Computed properties of Zr4FeRu3Co16 (P-43m)

This crystal was modelled from ZrFeCo4 (F-43m) by replacing 75% of the Fe by Ru in an ordered pattern.

VASP relaxed the cell in r2SCAN, with PBE PAW potentials (Fe, Co, Zr_sv, Ru_pv), a 450 eV cutoff, Gaussian smearing of 0.1 eV. A copy was also relaxed with PBEsol (VASP) and the machine-learned potential MACE-MPA-0.

Computing times, on virtual CPUs of a shared Intel Xeon server
Method | k-points | One run
r2SCAN (VASP) | 5×5×5 | not given
PBEsol (VASP) | 5×5×5 | not given
MACE-MPA-0 | n/a | 1.1 s on 1 CPU
PBEsol+DMFT (w2dynamics) | 6×6×6 | 21 min on 16 CPUs
One run is the wall time to compute the 24-atom cell from scratch, at fixed geometry with those k-points, plus any analysis of its bands, orbitals and charges, which differs between methods. DMFT's k-points and times are for primitive cells, which can have fewer atoms, and one run covers its bands and all the iterations of its loop.

r2SCAN tends to overstate a metal's moments. The density of states is a broadened average over interpolated bands, and can be 20% or more from the value at the Fermi level itself. The spins were started parallel, and another order may lie lower. The k-mesh alone can make changes of about 3% in the density of states, so its trend here is hardly resolved.

{"space_group": "P-43m (No. 215)", "abc_angstrom": [6.763, 6.763, 6.763], "angles": [90, 90, 90], "sites": [["Ru", "3d", 0, 0, 0.5], ["Fe", "1b", 0.5, 0.5, 0.5], ["Co", "12i", 0.1258, 0.3757, 0.6243], ["Co", "4e", 0.1243, 0.1243, 0.8757], ["Zr", "4e", 0.2479, 0.2479, 0.2479]]}

Property | Method and value
Formation energy (eV/atom) | r2SCAN gives −0.184, PBEsol gives −0.161, MACE-MPA-0 gives −0.150
Spin moment per atom (μB) | r2SCAN gives 1.34, PBEsol gives 1.11
Volume per atom (Å³) | r2SCAN gives 12.89, PBEsol gives 12.39, MACE-MPA-0 gives 12.99
Bulk modulus (GPa) | MACE-MPA-0 gives 177
Density of states within 0.4 eV of E_F (states/eV per atom) | r2SCAN gives 0.98, PBEsol gives 1.30

It has no band gap in r2SCAN, and the states at the Fermi level are mainly Co d. Dynamical mean-field theory (PBEsol+DMFT in w2dynamics; U = 7.3 eV and J = 0.88 eV on Co d; U = 6.6 eV and J = 0.82 eV on Fe d; U = 4.7 eV and J = 0.62 eV on Ru d) describes the paramagnet at 600 K. Such results depend on U and J. The paramagnet is a metal whose carriers scatter off the localised d electrons of Fe, so no mass enhancement is given. It has unscreened d moments of up to 2.7 μB.

At 0 K, MACE-MPA-0 finds no imaginary vibration at the zone centre.